Relaxed structures: Hf4MoPd

Films of Hf4MoPd were cut with (110) or (101) faces. Each has the bulk's composition, and bare surfaces. The in-plane lattice was held at the bulk's, and all atoms relaxed.

Hf4MoPd (P4/mmm), relaxed in PBEsol:
{"group": "P4/mmm", "cell": {"a": 3.312, "c": 10.241}, "sites": [["Hf", "2g", 0, 0, 0.3413], ["Hf", "2h", 0.5, 0.5, 0.154], ["Mo", "1a", 0, 0, 0], ["Pd", "1d", 0.5, 0.5, 0.5]]}

The (110) surface of Hf4MoPd (P4/mmm), 9.4 Å film, relaxed in r2SCAN:
24
Lattice="10.3259 0 0 0 4.7293 0 0 0 20.0215" pbc="T T F"
Pd 5.163 0 6.52
Mo 0 2.365 6.533
Hf 1.526 0 6.586
Hf 8.8 0 6.586
Hf 3.589 2.365 6.573
Hf 6.737 2.365 6.573
Mo 0 0 8.827
Hf 3.519 0 8.802
Hf 6.807 0 8.802
Hf 1.59 2.365 8.812
Hf 8.736 2.365 8.812
Pd 5.163 2.365 8.856
Hf 1.59 0 11.209
Pd 5.163 0 11.165
Hf 8.736 0 11.209
Mo 0 2.365 11.194
Hf 3.519 2.365 11.219
Hf 6.807 2.365 11.219
Hf 3.589 0 13.449
Hf 6.737 0 13.449
Hf 1.526 2.365 13.435
Hf 8.8 2.365 13.435
Mo 0 0 13.489
Pd 5.163 2.365 13.502

The (110) surface of Hf4MoPd (P4/mmm), 9.4 Å film, relaxed in PBEsol:
24
Lattice="10.2416 0 0 0 4.6835 0 0 0 20.0215" pbc="T T F"
Pd 5.121 0 6.501
Hf 1.518 0 6.591
Hf 8.724 0 6.591
Mo 0 2.342 6.605
Hf 3.565 2.342 6.598
Hf 6.676 2.342 6.598
Mo 0 0 8.835
Hf 3.492 0 8.797
Hf 6.75 0 8.797
Hf 1.589 2.342 8.83
Hf 8.653 2.342 8.83
Pd 5.121 2.342 8.886
Pd 5.121 0 11.135
Hf 1.589 0 11.191
Hf 8.653 0 11.191
Mo 0 2.342 11.187
Hf 3.492 2.342 11.224
Hf 6.75 2.342 11.224
Mo 0 0 13.417
Hf 3.565 0 13.423
Hf 6.676 0 13.423
Hf 1.518 2.342 13.43
Hf 8.724 2.342 13.43
Pd 5.121 2.342 13.521

The (101) surface of Hf4MoPd (P4/mmm), 9.4 Å film, relaxed in r2SCAN:
18
Lattice="10.8539 0 0 0 3.3441 0 0 0 21.48" pbc="T T F"
Hf 6.392 0 6.612
Hf 0.669 1.672 6.645
Mo 9.671 0 7.565
Pd 4.46 1.672 7.624
Hf 2.25 0 8.578
Hf 7.759 1.672 8.618
Hf 5.367 0 9.616
Hf 10.797 1.672 9.727
Mo 8.805 0 10.74
Pd 3.378 1.672 10.74
Hf 6.814 1.672 11.753
Hf 1.39 0 11.864
Hf 4.506 0 12.902
Hf 9.852 1.672 12.862
Mo 7.94 0 13.915
Pd 2.297 1.672 13.856
Hf 6.088 1.672 14.835
Hf 0.365 0 14.868

The (101) surface of Hf4MoPd (P4/mmm), 9.4 Å film, relaxed in PBEsol:
18
Lattice="10.7638 0 0 0 3.3118 0 0 0 21.48" pbc="T T F"
Hf 6.375 0 6.637
Hf 0.72 1.656 6.668
Pd 4.431 1.656 7.617
Mo 9.709 0 7.662
Hf 2.244 0 8.604
Hf 7.723 1.656 8.627
Hf 5.337 0 9.608
Hf 10.735 1.656 9.74
Mo 8.732 0 10.74
Pd 3.35 1.656 10.74
Hf 6.73 1.656 11.74
Hf 1.364 0 11.872
Hf 4.457 0 12.876
Hf 9.741 1.656 12.853
Mo 7.755 0 13.818
Pd 2.27 1.656 13.863
Hf 0.325 0 14.843
Hf 5.98 1.656 14.812
